Relaxed structures: CsBe2BO3F2

In CsBe2BO3F2, one O atom in 12 was replaced by N, P or Cl. All runs used one cell of 36 atoms, in which the atoms and the lattice relaxed.

CsBe2BO3F2 (R32), relaxed in r2SCAN:
{"group": "R32", "cell": {"a": 4.459, "c": 21.36}, "sites": [["B", "3b", 0, 0, 0.5], ["Be", "6c", 0, 0, 0.1925], ["Cs", "3a", 0, 0, 0], ["F", "6c", 0, 0, 0.2642], ["O", "9e", 0, 0.6921, 0.5]]}

N substituting for O in CsBe2BO3F2 (R32), 1 in 12, spin-polarized, relaxed in r2SCAN:
36
Lattice="0 5.1138 7.0942 -4.4899 -2.6013 7.1255 4.4899 -2.6013 7.1255" pbc="T T T"
B -2.22 -1.301 3.563
N 0.88 -1.301 3.563
O -1.546 -0.104 3.599
O 0.718 1.366 3.633
Be -0.013 -0.006 4.198
F -0.06 -0.003 5.73
Cs 2.223 1.256 7.11
Cs -0.042 -2.586 7.187
F -0.06 2.516 8.49
F -2.358 -1.289 8.583
F 2.283 -1.333 8.615
Be -0.013 2.519 10.022
Be -2.246 -1.327 10.11
Be 2.277 -1.326 10.149
O -1.484 -2.718 10.544
O -1.349 -0.049 10.641
B 0.026 -0.041 10.638
O 0.718 1.147 10.587
O -1.546 2.616 10.621
B -2.165 -3.902 10.688
O 0.898 -3.902 10.688
O 0.725 -1.222 10.683
B -4.464 -0.048 10.707
O 3.141 -0.04 10.705
O -3.765 1.133 10.662
Be 0.027 -2.609 11.192
Be -2.213 1.237 11.197
Be 2.244 1.238 11.235
F -0.08 -2.623 12.72
F -2.207 1.244 12.73
F 2.132 1.2 12.762
Cs 2.135 -1.345 14.235
Cs 4.448 2.497 14.158
F -0.08 -0.067 15.751
Be 0.027 -0.081 17.278
O -1.484 0.028 17.927

N substituting for O in CsBe2BO3F2 (R32), 1 in 12, spin-polarized, relaxed in PBEsol:
36
Lattice="0 5.1249 7.0478 -4.4926 -2.5982 7.0727 4.4926 -2.5982 7.0727" pbc="T T T"
B -2.224 -1.299 3.536
N 0.871 -1.299 3.536
O -1.549 -0.099 3.566
O 0.716 1.369 3.59
Be -0.013 -0.003 4.164
F -0.054 0.007 5.703
Cs -0.035 -2.585 7.111
Cs 2.23 1.263 7.06
F -0.054 2.519 8.418
F -2.333 -1.283 8.499
F 2.27 -1.326 8.525
Be -2.246 -1.319 10.032
Be -0.013 2.53 9.956
Be 2.272 -1.318 10.063
O -1.49 -2.71 10.481
O 0.716 1.158 10.531
B -2.176 -3.897 10.609
O 0.892 -3.897 10.609
O 0.724 -1.217 10.612
B -4.47 -0.038 10.618
O -1.356 -0.042 10.58
B 0.022 -0.033 10.576
O 3.137 -0.03 10.614
O -3.769 1.146 10.582
O -1.549 2.626 10.554
Be 0.026 -2.606 11.123
Be -2.221 1.247 11.131
Be 2.247 1.247 11.161
F -0.071 -2.621 12.655
F 2.16 1.211 12.695
F -2.223 1.254 12.668
Cs 2.15 -1.335 14.133
Cs 4.457 2.514 14.082
F -0.071 -0.049 15.61
Be 0.026 -0.064 17.143
O -1.49 0.04 17.785

P substituting for O in CsBe2BO3F2 (R32), 1 in 12, spin-polarized, relaxed in r2SCAN:
36
Lattice="0 5.3264 7.1571 -4.6146 -2.4965 7.0392 4.6146 -2.4965 7.0392" pbc="T T T"
B -2.275 -1.248 3.52
P 0.821 -1.248 3.52
O -1.652 -0.022 3.724
O 0.755 1.525 3.777
Be -0.181 0.315 4.428
F -0.259 0.428 5.923
Cs -0.072 -2.347 7.097
F -0.259 2.402 8.274
F 2.353 -1.193 8.603
F -2.484 -1.145 8.602
Be -0.181 2.515 9.769
Be -2.266 -1.149 10.106
Be 2.344 -1.125 10.128
O 0.755 1.305 10.419
O -1.352 -2.523 10.47
O -3.828 1.361 10.55
O -1.652 2.852 10.472
B -1.967 -3.745 10.559
O 0.969 -3.745 10.559
O -1.334 0.145 10.601
B 0.056 0.13 10.578
O 3.28 0.188 10.635
O 0.787 -1.028 10.686
B -4.559 0.203 10.657
Be 0.125 -2.45 11.135
Be -2.271 1.458 11.107
Be 2.349 1.483 11.129
F -2.262 1.527 12.633
F 2.13 1.478 12.633
F -0.032 -2.546 12.655
Cs -2.304 -1.082 14.137
Cs 1.954 -1.082 14.137
Cs 4.543 2.68 14.138
F -0.032 0.382 15.62
Be 0.125 0.287 17.139
O -1.352 0.36 17.805

P substituting for O in CsBe2BO3F2 (R32), 1 in 12, spin-polarized, relaxed in PBEsol:
36
Lattice="0 5.3412 7.1288 -4.6118 -2.4841 6.997 4.6118 -2.4841 6.997" pbc="T T T"
B -2.274 -1.242 3.499
P 0.809 -1.242 3.499
O -1.65 -0.012 3.699
O 0.754 1.526 3.76
Be -0.183 0.317 4.412
F -0.257 0.416 5.913
Cs -0.061 -2.35 7.031
Cs 2.3 1.429 7.063
Cs -0.061 5.207 7.094
F -0.257 2.441 8.213
F 2.345 -1.169 8.53
F -2.474 -1.131 8.54
Be -0.183 2.54 9.714
Be -2.269 -1.134 10.051
Be 2.34 -1.102 10.061
O -1.356 -2.501 10.425
O 0.754 1.331 10.366
O -1.65 2.87 10.427
B -1.975 -3.726 10.496
O 0.964 -3.726 10.496
O -1.34 0.166 10.549
B 0.052 0.152 10.523
O -3.826 1.381 10.498
O 0.786 -1.008 10.625
B -4.559 0.221 10.599
O 3.272 0.207 10.574
Be 0.126 -2.431 11.083
Be -2.271 1.475 11.062
Be 2.342 1.507 11.072
F -0.018 -2.519 12.61
F -2.267 1.542 12.592
F 2.138 1.504 12.583
Cs 1.972 -1.056 14.06
F -0.018 0.408 15.51
Be 0.126 0.32 17.036
O -1.356 0.39 17.695

Cl substituting for O in CsBe2BO3F2 (R32), 1 in 12, spin-polarized, relaxed in r2SCAN:
36
Lattice="0 5.2999 7.1067 -4.5674 -2.5494 7.036 4.5674 -2.5494 7.036" pbc="T T T"
B -2.276 -1.275 3.518
Cl 0.801 -1.275 3.518
O -1.624 -0.054 3.688
O 0.731 1.49 3.757
Be -0.197 0.313 4.362
F -0.149 0.223 5.847
Cs -0.089 -2.48 7.196
F -0.149 2.527 8.296
F 2.354 -1.252 8.575
F -2.504 -1.184 8.562
Be -0.197 2.437 9.78
Be -2.25 -1.219 10.063
Be 2.313 -1.19 10.092
O 0.731 1.26 10.386
O -1.391 -2.538 10.483
O -1.341 0.101 10.539
B 0.045 0.075 10.531
O -3.802 1.287 10.549
O -1.624 2.805 10.455
B -1.974 -3.824 10.554
O 0.928 -3.824 10.554
O 0.766 -1.086 10.629
B -4.523 0.126 10.648
O 3.227 0.1 10.64
Be 0.075 -2.494 11.12
Be -2.255 1.391 11.086
Be 2.318 1.42 11.116
F 0.031 -2.55 12.645
F 2.064 1.385 12.617
F -2.213 1.453 12.604
Cs 4.478 2.681 13.982
Cs -2.215 -1.174 14.107
Cs 2.058 -1.174 14.107
F 0.031 0.202 15.57
Be 0.075 0.146 17.094
O -1.391 0.19 17.732

Cl substituting for O in CsBe2BO3F2 (R32), 1 in 12, spin-polarized, relaxed in PBEsol:
36
Lattice="0 5.2979 7.1113 -4.5634 -2.5482 7.0404 4.5634 -2.5482 7.0404" pbc="T T T"
B -2.271 -1.274 3.52
Cl 0.798 -1.274 3.52
O -1.618 -0.051 3.677
O 0.734 1.488 3.751
Be -0.199 0.316 4.365
F -0.148 0.217 5.852
Cs -0.09 -2.493 7.197
F -0.148 2.532 8.3
F -2.49 -1.183 8.56
F 2.345 -1.244 8.563
Be -0.199 2.434 9.787
Be -2.255 -1.214 10.067
Be 2.31 -1.189 10.084
O 0.734 1.262 10.401
O -1.397 -2.543 10.498
B 0.043 0.074 10.541
O -1.618 2.8 10.475
B -1.973 -3.822 10.561
O 0.924 -3.822 10.561
O 0.765 -1.091 10.632
O -1.344 0.101 10.551
O 3.219 0.101 10.641
O -3.798 1.292 10.56
B -4.52 0.128 10.651
Be 0.08 -2.494 11.136
Be -2.253 1.39 11.108
Be 2.309 1.415 11.125
F -2.219 1.446 12.629
F 2.074 1.385 12.632
F 0.038 -2.543 12.666
Cs 4.474 2.694 13.995
Cs -2.226 -1.173 14.116
Cs 2.068 -1.173 14.116
F 0.038 0.196 15.566
Be 0.08 0.148 17.097
O -1.397 0.197 17.734
